BeZnCd4Te6 (Cm)

BeZnCd4Te6 was derived from MgCd2S3 (Cmc21) by replacing Mg by Be, then replacing 50% of the Be by Zn in an ordered pattern, then replacing S by Te.

We optimised the atoms and lattice with plane-wave r2SCAN in our DFT code, keeping the symmetry. We then ran G0W0@r2SCAN (VASP) on the result. For comparison we relaxed it with PBEsol (our DFT code).

Computing times, on virtual CPUs of a shared AMD EPYC server
Method | k-points | One run
r2SCAN (our DFT code) | 4×4×4 | 2.5 min on 1 CPU
PBEsol (our DFT code) | 4×4×4 | 91 s on 1 CPU
r2SCAN+SOC (our DFT code) | 4×4×4 | 1.8 min on 8 CPUs
MS0 (VASP) | 4×4×4 | not given
HSE06 (our DFT code) | 3×3×3 | 2.8 min on 2 CPUs
HSE12s+SOC (our DFT code) | 3×3×3 | 6.1 min on 16 CPUs
G0W0@r2SCAN (VASP) | 2×2×2 | not given
evGW@r2SCAN (VASP) | 2×2×2 | not given
One run is the wall time to compute the 12-atom cell from scratch, at fixed geometry with those k-points, plus any analysis of its bands, orbitals and charges, which differs between methods. Semilocal runs correct the energies, forces and stresses of HSE06 (our DFT code) and HSE12s+SOC (our DFT code) for a coarse k-mesh, and a single run's time leaves them out.

The G0W0@r2SCAN gap is rough, as its basis and k-mesh aren't fully converged. Spin-orbit coupling is left out of the properties listed below, though the crystal holds Te.

The crystal is monoclinic (Cm). Its primitive cell in POSCAR format:
BeZnCd4Te6
1.0
6.6973 -3.8697 -0.001
6.6973 3.8697 0.001
0 0.0019 7.3163
Zn Be Te Cd
1 1 6 4
Direct
0.1538 0.8462 0.9998
0.8389 0.1611 0.5035
0.1329 0.8671 0.6358
0.8499 0.1501 0.1637
0.483 0.8344 0.1128
0.5343 0.1656 0.6113
0.1656 0.517 0.1128
0.8344 0.4657 0.6113
0.4951 0.8325 0.5004
0.512 0.1675 0.9979
0.1675 0.5049 0.5004
0.8325 0.488 0.9979

Property | r2SCAN | G0W0@r2SCAN | PBEsol
Band gap (eV) | 1.62 | 2.18 | 1.11
Formation energy (eV/atom) | −0.537 | n/a | −0.369
Volume per atom (Å³) | 31.60 | n/a | 30.65
Mean static permittivity | 10.3 | n/a | n/a
Bulk modulus (GPa) | n/a | n/a | 45

In r2SCAN the gap is direct; the valence edge is mainly Te p; the conduction edge is mainly Cd s and Te s. evGW@r2SCAN tends to overestimate gaps. The self-consistent evGW@r2SCAN in the program VASP gives a band gap of 2.40 eV.

At 0 K, r2SCAN finds no imaginary vibration at the zone centre.